Relaxed structures: GeSiC

Films of GeSiC with (010) faces were cut to different thicknesses. Each has the bulk's composition, and bare surfaces. Indices refer to the conventional cell of the ordered crystal (C2/m). The in-plane lattice was held at the bulk's, and all atoms relaxed.

GeSiC (C2/m), relaxed in PBE (GPAW):
{"group": "C2/m", "cell": {"a": 11.421, "b": 3.436, "c": 4.973, "beta": 115.55}, "sites": [["C", "4i", 0.0632, 0, 0.481], ["Ge", "4i", 0.083, 0.5, 0.2639], ["Si", "4i", 0.2279, 0, 0.8295]]}

The (010) surface of GeSiC (C2/m), 3.4 Å film, relaxed in PBE (GPAW):
12
Lattice="10.3039 0.0005 0 -0.0226 4.9724 0 0 0 14.7157" pbc="T T F"
Ge 9.028 1.322 5.677
Ge 1.253 3.651 5.677
C 5.787 0.039 7.018
C 4.494 4.934 7.018
Si 2.678 0.089 7.201
Si 7.603 4.884 7.201
Si 2.462 2.397 7.515
Si 7.819 2.576 7.515
C 9.657 2.448 7.698
C 0.624 2.525 7.698
Ge 6.416 1.165 9.039
Ge 3.865 3.808 9.039

The (010) surface of GeSiC (C2/m), 5.1 Å film, relaxed in PBE (GPAW):
18
Lattice="10.3039 0.0005 0 -0.0226 4.9724 0 0 0 16.4315" pbc="T T F"
Ge 9.592 1.107 6.37
Ge 0.689 3.866 6.37
C 5.77 0.262 6.749
C 4.512 4.711 6.749
Si 2.742 0.202 6.895
Si 7.539 4.771 6.895
Ge 6.055 1.694 8.216
C 9.706 2.039 8.216
Si 2.224 2.061 8.216
C 0.575 2.934 8.216
Si 8.057 2.912 8.216
Ge 4.227 3.279 8.216
Si 2.742 0.202 9.536
Si 7.539 4.771 9.536
C 5.77 0.262 9.682
C 4.512 4.711 9.682
Ge 9.592 1.107 10.061
Ge 0.689 3.866 10.061

The (010) surface of GeSiC (C2/m), 6.9 Å film, relaxed in PBE (GPAW):
24
Lattice="10.3039 0.0005 0 -0.0226 4.9724 0 0 0 18.1472" pbc="T T F"
Ge 9.605 1.135 6.452
Ge 0.676 3.838 6.452
Si 2.763 0.259 6.629
Si 7.518 4.714 6.629
C 5.79 0.257 6.714
C 4.491 4.716 6.714
Ge 6.058 1.628 8.16
Si 2.274 1.987 8.171
Si 8.007 2.986 8.171
Ge 4.224 3.344 8.16
C 9.669 2.082 8.343
C 0.612 2.891 8.343
C 5.776 0.405 9.804
C 4.506 4.568 9.804
Si 2.867 0.5 9.977
Ge 9.387 0.858 9.987
Ge 0.894 4.114 9.987
Si 7.415 4.473 9.977
C 9.654 2.23 11.434
C 0.627 2.743 11.434
Si 2.378 2.228 11.518
Si 7.904 2.745 11.518
Ge 5.84 1.352 11.695
Ge 4.442 3.621 11.695
